Relaxed structures: SrScPt2Ga2

In SrScPt2Ga2, every Pt atom was replaced by Ni, Ag or Ir. Each began in the structure of SrScPt2Ga2, and the atoms and the lattice relaxed within its symmetry.

SrScPt2Ga2 (P-3m1), relaxed in PBEsol (our DFT code):
{"group": "P-3m1", "cell": {"a": 4.38, "c": 7.285}, "sites": [["Ga", "2d", "1/3", "2/3", 0.695], ["Pt", "2d", "1/3", "2/3", 0.3113], ["Sc", "1b", 0, 0, 0.5], ["Sr", "1a", 0, 0, 0]]}

SrScPt2Ga2 (P-3m1), relaxed in vdW-DF2 (VASP):
{"group": "P-3m1", "cell": {"a": 4.524, "c": 7.627}, "sites": [["Ga", "2d", "1/3", "2/3", 0.7036], ["Pt", "2d", "1/3", "2/3", 0.306], ["Sc", "1b", 0, 0, 0.5], ["Sr", "1a", 0, 0, 0]]}

SrScPt2Ga2 (P-3m1), relaxed in rev-vdW-DF2 (VASP):
{"group": "P-3m1", "cell": {"a": 4.407, "c": 7.317}, "sites": [["Ga", "2d", "1/3", "2/3", 0.6977], ["Pt", "2d", "1/3", "2/3", 0.3097], ["Sc", "1b", 0, 0, 0.5], ["Sr", "1a", 0, 0, 0]]}

SrScPt2Ga2 (P-3m1), relaxed in r2SCAN+rVV10 (our DFT code):
{"group": "P-3m1", "cell": {"a": 4.382, "c": 7.35}, "sites": [["Ga", "2d", "1/3", "2/3", 0.6956], ["Pt", "2d", "1/3", "2/3", 0.3108], ["Sc", "1b", 0, 0, 0.5], ["Sr", "1a", 0, 0, 0]]}

SrScPt2Ga2 (P-3m1), relaxed in HSEsol (our DFT code):
{"group": "P-3m1", "cell": {"a": 4.38, "c": 7.279}, "sites": [["Ga", "2d", "1/3", "2/3", 0.6932], ["Pt", "2d", "1/3", "2/3", 0.3122], ["Sc", "1b", 0, 0, 0.5], ["Sr", "1a", 0, 0, 0]]}

SrScPt2Ga2 (P-3m1), relaxed in HSE06 (our DFT code):
{"group": "P-3m1", "cell": {"a": 4.417, "c": 7.373}, "sites": [["Ga", "2d", "1/3", "2/3", 0.6929], ["Pt", "2d", "1/3", "2/3", 0.3125], ["Sc", "1b", 0, 0, 0.5], ["Sr", "1a", 0, 0, 0]]}

SrScPt2Ga2 (P-3m1), relaxed in optB88-vdW (SIESTA):
{"group": "P-3m1", "cell": {"a": 4.443, "c": 7.356}, "sites": [["Ga", "2d", "1/3", "2/3", 0.6999], ["Pt", "2d", "1/3", "2/3", 0.3091], ["Sc", "1b", 0, 0, 0.5], ["Sr", "1a", 0, 0, 0]]}

SrScNi2Ga2 (P-3m1), relaxed in PBEsol (our DFT code):
{"group": "P-3m1", "cell": {"a": 4.235, "c": 7.196}, "sites": [["Ga", "2d", "1/3", "2/3", 0.6918], ["Ni", "2d", "1/3", "2/3", 0.3296], ["Sc", "1b", 0, 0, 0.5], ["Sr", "1a", 0, 0, 0]]}

SrScNi2Ga2 (P-3m1), relaxed in rev-vdW-DF2 (VASP):
{"group": "P-3m1", "cell": {"a": 4.256, "c": 7.255}, "sites": [["Ga", "2d", "1/3", "2/3", 0.6939], ["Ni", "2d", "1/3", "2/3", 0.3252], ["Sc", "1b", 0, 0, 0.5], ["Sr", "1a", 0, 0, 0]]}

SrScNi2Ga2 (P-3m1), relaxed in r2SCAN+rVV10 (our DFT code):
{"group": "P-3m1", "cell": {"a": 4.243, "c": 7.267}, "sites": [["Ga", "2d", "1/3", "2/3", 0.6915], ["Ni", "2d", "1/3", "2/3", 0.3307], ["Sc", "1b", 0, 0, 0.5], ["Sr", "1a", 0, 0, 0]]}

SrScNi2Ga2 (P-3m1), relaxed in HSE06 (our DFT code):
{"group": "P-3m1", "cell": {"a": 4.285, "c": 7.303}, "sites": [["Ga", "2d", "1/3", "2/3", 0.688], ["Ni", "2d", "1/3", "2/3", 0.3285], ["Sc", "1b", 0, 0, 0.5], ["Sr", "1a", 0, 0, 0]]}

SrScNi2Ga2 (P-3m1), relaxed in optB88-vdW (SIESTA):
{"group": "P-3m1", "cell": {"a": 4.28, "c": 7.283}, "sites": [["Ga", "2d", "1/3", "2/3", 0.697], ["Ni", "2d", "1/3", "2/3", 0.3251], ["Sc", "1b", 0, 0, 0.5], ["Sr", "1a", 0, 0, 0]]}

SrScAg2Ga2 (P-3m1), relaxed in PBEsol (our DFT code):
{"group": "P-3m1", "cell": {"a": 4.51, "c": 7.32}, "sites": [["Ag", "2d", "1/3", "2/3", 0.3078], ["Ga", "2d", "1/3", "2/3", 0.6915], ["Sc", "1b", 0, 0, 0.5], ["Sr", "1a", 0, 0, 0]]}

SrScAg2Ga2 (P-3m1), relaxed in rev-vdW-DF2 (VASP):
{"group": "P-3m1", "cell": {"a": 4.548, "c": 7.337}, "sites": [["Ag", "2d", "1/3", "2/3", 0.3057], ["Ga", "2d", "1/3", "2/3", 0.6936], ["Sc", "1b", 0, 0, 0.5], ["Sr", "1a", 0, 0, 0]]}

SrScAg2Ga2 (P-3m1), relaxed in r2SCAN+rVV10 (our DFT code):
{"group": "P-3m1", "cell": {"a": 4.525, "c": 7.377}, "sites": [["Ag", "2d", "1/3", "2/3", 0.309], ["Ga", "2d", "1/3", "2/3", 0.6923], ["Sc", "1b", 0, 0, 0.5], ["Sr", "1a", 0, 0, 0]]}

SrScAg2Ga2 (P-3m1), relaxed in HSE06 (our DFT code):
{"group": "P-3m1", "cell": {"a": 4.578, "c": 7.435}, "sites": [["Ag", "2d", "1/3", "2/3", 0.3077], ["Ga", "2d", "1/3", "2/3", 0.6909], ["Sc", "1b", 0, 0, 0.5], ["Sr", "1a", 0, 0, 0]]}

SrScAg2Ga2 (P-3m1), relaxed in optB88-vdW (SIESTA):
{"group": "P-3m1", "cell": {"a": 4.594, "c": 7.366}, "sites": [["Ag", "2d", "1/3", "2/3", 0.3041], ["Ga", "2d", "1/3", "2/3", 0.6967], ["Sc", "1b", 0, 0, 0.5], ["Sr", "1a", 0, 0, 0]]}

SrScIr2Ga2 (P-3m1), relaxed in PBEsol (our DFT code):
{"group": "P-3m1", "cell": {"a": 4.355, "c": 7.243}, "sites": [["Ga", "2d", "1/3", "2/3", 0.7101], ["Ir", "2d", "1/3", "2/3", 0.3527], ["Sc", "1b", 0, 0, 0.5], ["Sr", "1a", 0, 0, 0]]}

SrScIr2Ga2 (P-3m1), relaxed in vdW-DF2 (VASP):
{"group": "P-3m1", "cell": {"a": 4.499, "c": 7.521}, "sites": [["Ga", "2d", "1/3", "2/3", 0.7104], ["Ir", "2d", "1/3", "2/3", 0.3415], ["Sc", "1b", 0, 0, 0.5], ["Sr", "1a", 0, 0, 0]]}

SrScIr2Ga2 (P-3m1), relaxed in rev-vdW-DF2 (VASP):
{"group": "P-3m1", "cell": {"a": 4.382, "c": 7.267}, "sites": [["Ga", "2d", "1/3", "2/3", 0.7113], ["Ir", "2d", "1/3", "2/3", 0.3499], ["Sc", "1b", 0, 0, 0.5], ["Sr", "1a", 0, 0, 0]]}

SrScIr2Ga2 (P-3m1), relaxed in r2SCAN+rVV10 (our DFT code):
{"group": "P-3m1", "cell": {"a": 4.362, "c": 7.303}, "sites": [["Ga", "2d", "1/3", "2/3", 0.7081], ["Ir", "2d", "1/3", "2/3", 0.3534], ["Sc", "1b", 0, 0, 0.5], ["Sr", "1a", 0, 0, 0]]}

SrScIr2Ga2 (P-3m1), relaxed in HSEsol (our DFT code):
{"group": "P-3m1", "cell": {"a": 4.342, "c": 7.294}, "sites": [["Ga", "2d", "1/3", "2/3", 0.7089], ["Ir", "2d", "1/3", "2/3", 0.3595], ["Sc", "1b", 0, 0, 0.5], ["Sr", "1a", 0, 0, 0]]}

SrScIr2Ga2 (P-3m1), relaxed in HSE06 (our DFT code):
{"group": "P-3m1", "cell": {"a": 4.379, "c": 7.373}, "sites": [["Ga", "2d", "1/3", "2/3", 0.7077], ["Ir", "2d", "1/3", "2/3", 0.3595], ["Sc", "1b", 0, 0, 0.5], ["Sr", "1a", 0, 0, 0]]}

SrScIr2Ga2 (P-3m1), relaxed in optB88-vdW (SIESTA):
{"group": "P-3m1", "cell": {"a": 4.414, "c": 7.298}, "sites": [["Ga", "2d", "1/3", "2/3", 0.714], ["Ir", "2d", "1/3", "2/3", 0.3493], ["Sc", "1b", 0, 0, 0.5], ["Sr", "1a", 0, 0, 0]]}

SrScNi2Ga2 (P-3m1), held on the lattice of SrScPt2Ga2, relaxed in r2SCAN (our DFT code):
{"group": "P-3m1", "cell": {"a": 4.394, "c": 7.413}, "sites": [["Ga", "2d", "1/3", "2/3", 0.6956], ["Ni", "2d", "1/3", "2/3", 0.3735], ["Sc", "1b", 0, 0, 0.5], ["Sr", "1a", 0, 0, 0]]}

SrScNi2Ga2 (P-3m1), held on the lattice of SrScPt2Ga2, relaxed in PBEsol (our DFT code):
{"group": "P-3m1", "cell": {"a": 4.38, "c": 7.285}, "sites": [["Ga", "2d", "1/3", "2/3", 0.6958], ["Ni", "2d", "1/3", "2/3", 0.3673], ["Sc", "1b", 0, 0, 0.5], ["Sr", "1a", 0, 0, 0]]}

SrScNi2Ga2 (P-3m1), held on the lattice of SrScPt2Ga2, relaxed in rev-vdW-DF2 (VASP):
{"group": "P-3m1", "cell": {"a": 4.407, "c": 7.317}, "sites": [["Ga", "2d", "1/3", "2/3", 0.6981], ["Ni", "2d", "1/3", "2/3", 0.3668], ["Sc", "1b", 0, 0, 0.5], ["Sr", "1a", 0, 0, 0]]}

SrScNi2Ga2 (P-3m1), held on the lattice of SrScPt2Ga2, relaxed in r2SCAN+rVV10 (our DFT code):
{"group": "P-3m1", "cell": {"a": 4.382, "c": 7.35}, "sites": [["Ga", "2d", "1/3", "2/3", 0.6965], ["Ni", "2d", "1/3", "2/3", 0.372], ["Sc", "1b", 0, 0, 0.5], ["Sr", "1a", 0, 0, 0]]}

SrScNi2Ga2 (P-3m1), held on the lattice of SrScPt2Ga2, relaxed in HSE06 (our DFT code):
{"group": "P-3m1", "cell": {"a": 4.417, "c": 7.375}, "sites": [["Ga", "2d", "1/3", "2/3", 0.6934], ["Ni", "2d", "1/3", "2/3", 0.3731], ["Sc", "1b", 0, 0, 0.5], ["Sr", "1a", 0, 0, 0]]}

SrScNi2Ga2 (P-3m1), held on the lattice of SrScPt2Ga2, relaxed in optB88-vdW (SIESTA):
{"group": "P-3m1", "cell": {"a": 4.443, "c": 7.356}, "sites": [["Ga", "2d", "1/3", "2/3", 0.7019], ["Ni", "2d", "1/3", "2/3", 0.3673], ["Sc", "1b", 0, 0, 0.5], ["Sr", "1a", 0, 0, 0]]}
